Sc6Au5Ag (Cmmm)

The starting structure is a calculated one from the Alexandria database (agm006094536).

Method
We optimised the atoms and lattice with plane-wave r2SCAN in our DFT code, keeping the symmetry. We then ran the hybrid HSE06 (our DFT code) on the result. For comparison we relaxed it with PBEsol (our DFT code) and the machine-learned potential SevenNet-0.

Computing times, on virtual CPUs of a shared AMD EPYC server
Method | k-points | One run
r2SCAN (our DFT code) | 7×7×5 | 80 s on 1 CPU
r2SCAN (VASP) | 7×7×5 | not given
PBEsol (our DFT code) | 7×7×5 | 59 s on 1 CPU
r2SCAN+SOC (our DFT code) | 7×7×5 | 58 s on 4 CPUs
HSE06 (our DFT code) | 7×7×5 | 41 s on 12 CPUs
HSEsol (our DFT code) | 7×7×5 | 42 s on 12 CPUs
SevenNet-0 | n/a | under 1 s on 1 CPU
One run is the wall time to compute the 12-atom cell from scratch, at fixed geometry with those k-points, plus any analysis of its bands, orbitals and charges, which differs between methods.

HSE06 tends to make a metal's bands too wide and its moments too large, so a GGA is often nearer to measurement. The density of states is a broadened average over interpolated bands, and can be 20% or more from the value at the Fermi level itself.

Structure
Orthorhombic, Cmmm (No. 65), with a = 4.781 Å, b = 14.483 Å, c = 6.748 Å
Sc 4k (0, 0, 0.258), 8n (0, 0.3316, 0.248)
Ag 2b (0, 1/2, 0)
Au 2c (0, 1/2, 1/2), 4i (0, 0.1526, 0), 4j (0, 0.1722, 1/2)

Properties
Property | Method and value
Formation energy (eV/atom) | r2SCAN gives −0.786, PBEsol gives −0.747, SevenNet-0 gives −0.765
Volume per atom (Å³) | r2SCAN gives 19.47, PBEsol gives 18.98, SevenNet-0 gives 19.90
Bulk modulus (GPa) | PBEsol gives 111
Density of states within 0.4 eV of E_F (states/eV per atom) | r2SCAN gives 0.71, HSE06 gives 0.51, PBEsol gives 0.85
Shear modulus (GPa) | PBEsol gives 37
Debye temperature from elasticity (K) | PBEsol gives 241
Highest phonon at Γ (cm⁻¹) | PBEsol gives 257, SevenNet-0 gives 184

It has no band gap in r2SCAN. It has none in HSE06 or HSEsol either.

Stability
At 0 K, PBEsol finds no imaginary vibration at the zone centre, though SevenNet-0 finds a vibration that is very soft or unstable.